Relaxed structures: LiAlSi2O6

In LiAlSi2O6, one Al atom in 4 was replaced by Ge or Hg. All runs used one cell of 40 atoms, in which the atoms and the lattice relaxed.

Ge substituting for Al in LiAlSi2O6 (C222), 1 in 4, spin-polarized, relaxed in HSE06 (VASP):
{"group": "F222", "cell": {"a": 10.547, "b": 10.928, "c": 18.336}, "sites": [["Al", "4d", 0.25, 0.25, 0.75], ["Al", "8f", 0, 0.2443, 0], ["Ge", "4c", 0.25, 0.25, 0.25], ["Li", "8h", 0.25, 0.25, 0.5045], ["Li", "8j", 0.0064, 0.25, 0.75], ["O", "8g", 0, 0, 0.1386], ["O", "8g", 0, 0, 0.3765], ["O", "16k", 0.1088, 0.1643, 0.9461], ["O", "16k", 0.1133, 0.1725, 0.451], ["O", "16k", 0.1227, 0.1691, 0.3059], ["O", "16k", 0.1434, 0.1667, 0.8025], ["O", "16k", 0.2481, 0.0064, 0.1157], ["Si", "16k", 0.1232, 0.0865, 0.3797], ["Si", "16k", 0.1256, 0.0815, 0.8737]]}

Ge substituting for Al in LiAlSi2O6 (C222), 1 in 4, spin-polarized, relaxed in PBEsol (VASP):
{"group": "F222", "cell": {"a": 10.611, "b": 10.953, "c": 18.388}, "sites": [["Al", "4d", 0.25, 0.25, 0.75], ["Al", "8f", 0, 0.2443, 0], ["Ge", "4c", 0.25, 0.25, 0.25], ["Li", "8h", 0.25, 0.25, 0.5046], ["Li", "8j", 0.0064, 0.25, 0.75], ["O", "8g", 0, 0, 0.1391], ["O", "8g", 0, 0, 0.3764], ["O", "16k", 0.1093, 0.1644, 0.9464], ["O", "16k", 0.1138, 0.1729, 0.4512], ["O", "16k", 0.1221, 0.1691, 0.3053], ["O", "16k", 0.1429, 0.1669, 0.8022], ["O", "16k", 0.2479, 0.0066, 0.1155], ["Si", "16k", 0.1234, 0.0866, 0.3796], ["Si", "16k", 0.1256, 0.0815, 0.8736]]}

Ge substituting for Al in LiAlSi2O6 (C222), 1 in 4, spin-polarized, relaxed in r2SCAN (VASP):
{"group": "F222", "cell": {"a": 10.559, "b": 10.91, "c": 18.325}, "sites": [["Al", "4d", 0.25, 0.25, 0.75], ["Al", "8f", 0, 0.2437, 0], ["Ge", "4c", 0.25, 0.25, 0.25], ["Li", "8h", 0.25, 0.25, 0.5044], ["Li", "8j", 0.0071, 0.25, 0.75], ["O", "8g", 0, 0, 0.1391], ["O", "8g", 0, 0, 0.3767], ["O", "16k", 0.1091, 0.1638, 0.9462], ["O", "16k", 0.1134, 0.173, 0.4511], ["O", "16k", 0.1215, 0.1695, 0.3057], ["O", "16k", 0.1434, 0.1667, 0.8024], ["O", "16k", 0.2479, 0.0071, 0.1158], ["Si", "16k", 0.1231, 0.0868, 0.3797], ["Si", "16k", 0.1257, 0.0811, 0.8736]]}

Hg substituting for Al in LiAlSi2O6 (C222), 1 in 4, spin-polarized, relaxed in HSE06 (VASP):
{"group": "C2", "cell": {"a": 10.545, "b": 10.737, "c": 10.646, "beta": 118.42}, "sites": [["Al", "2a", 0, 0.5051, 0], ["Al", "2b", 0, 0.0089, 0.5], ["Al", "2b", 0, 0.4882, 0.5], ["Hg", "2a", 0, 0.0431, 0], ["Li", "4c", 0.2418, 0.4853, 0.0003], ["Li", "4c", 0.2419, 0.498, 0.4829], ["O", "4c", 0.0493, 0.4158, 0.8941], ["O", "4c", 0.0532, 0.4083, 0.3891], ["O", "4c", 0.0713, 0.9242, 0.4074], ["O", "4c", 0.0759, 0.9216, 0.8781], ["O", "4c", 0.0989, 0.7395, 0.7336], ["O", "4c", 0.1251, 0.2367, 0.7827], ["O", "4c", 0.1444, 0.2467, 0.2626], ["O", "4c", 0.1515, 0.7696, 0.267], ["O", "4c", 0.1581, 0.5765, 0.588], ["O", "4c", 0.1589, 0.5845, 0.1051], ["O", "4c", 0.1628, 0.0856, 0.6117], ["O", "4c", 0.2132, 0.0692, 0.1301], ["Si", "4c", 0.0065, 0.3284, 0.2451], ["Si", "4c", 0.0144, 0.8402, 0.265], ["Si", "4c", 0.2267, 0.66, 0.7308], ["Si", "4c", 0.2464, 0.1685, 0.7556]]}

Hg substituting for Al in LiAlSi2O6 (C222), 1 in 4, spin-polarized, relaxed in PBEsol (VASP):
{"group": "C2", "cell": {"a": 10.542, "b": 10.78, "c": 10.629, "beta": 118.17}, "sites": [["Al", "2a", 0, 0.5064, 0], ["Al", "2b", 0, 0.007, 0.5], ["Al", "2b", 0, 0.4884, 0.5], ["Hg", "2a", 0, 0.0514, 0], ["Li", "4c", 0.2414, 0.4975, 0.4821], ["Li", "4c", 0.2441, 0.4829, 0.0023], ["O", "4c", 0.051, 0.4162, 0.895], ["O", "4c", 0.0538, 0.4079, 0.3896], ["O", "4c", 0.0733, 0.9228, 0.408], ["O", "4c", 0.074, 0.919, 0.8793], ["O", "4c", 0.0865, 0.7322, 0.7316], ["O", "4c", 0.1149, 0.2286, 0.7825], ["O", "4c", 0.1549, 0.2556, 0.2637], ["O", "4c", 0.1586, 0.5765, 0.5886], ["O", "4c", 0.1602, 0.5843, 0.1054], ["O", "4c", 0.1623, 0.0845, 0.6107], ["O", "4c", 0.1624, 0.7752, 0.2678], ["O", "4c", 0.2142, 0.0738, 0.1264], ["Si", "4c", 0.0105, 0.3285, 0.2451], ["Si", "4c", 0.0205, 0.8398, 0.2643], ["Si", "4c", 0.2219, 0.6615, 0.7312], ["Si", "4c", 0.2413, 0.1678, 0.7554]]}

Hg substituting for Al in LiAlSi2O6 (C222), 1 in 4, spin-polarized, relaxed in r2SCAN (VASP):
{"group": "C2", "cell": {"a": 10.44, "b": 10.729, "c": 10.556, "beta": 117.84}, "sites": [["Al", "2a", 0, 0.5085, 0], ["Al", "2b", 0, 0.0066, 0.5], ["Al", "2b", 0, 0.4873, 0.5], ["Hg", "2a", 0, 0.058, 0], ["Li", "4c", 0.2414, 0.4989, 0.4824], ["Li", "4c", 0.2444, 0.4803, 0.0012], ["O", "4c", 0.0496, 0.4165, 0.8944], ["O", "4c", 0.0543, 0.4066, 0.3895], ["O", "4c", 0.073, 0.9167, 0.8797], ["O", "4c", 0.0736, 0.9228, 0.4071], ["O", "4c", 0.0783, 0.7277, 0.7307], ["O", "4c", 0.1075, 0.2242, 0.7821], ["O", "4c", 0.1579, 0.5768, 0.5888], ["O", "4c", 0.1609, 0.5861, 0.1048], ["O", "4c", 0.1617, 0.2597, 0.2628], ["O", "4c", 0.162, 0.0845, 0.6116], ["O", "4c", 0.1692, 0.7794, 0.2671], ["O", "4c", 0.2156, 0.0736, 0.1271], ["Si", "4c", 0.0145, 0.3283, 0.2451], ["Si", "4c", 0.0246, 0.8392, 0.2645], ["Si", "4c", 0.2173, 0.6615, 0.731], ["Si", "4c", 0.2377, 0.1681, 0.7561]]}
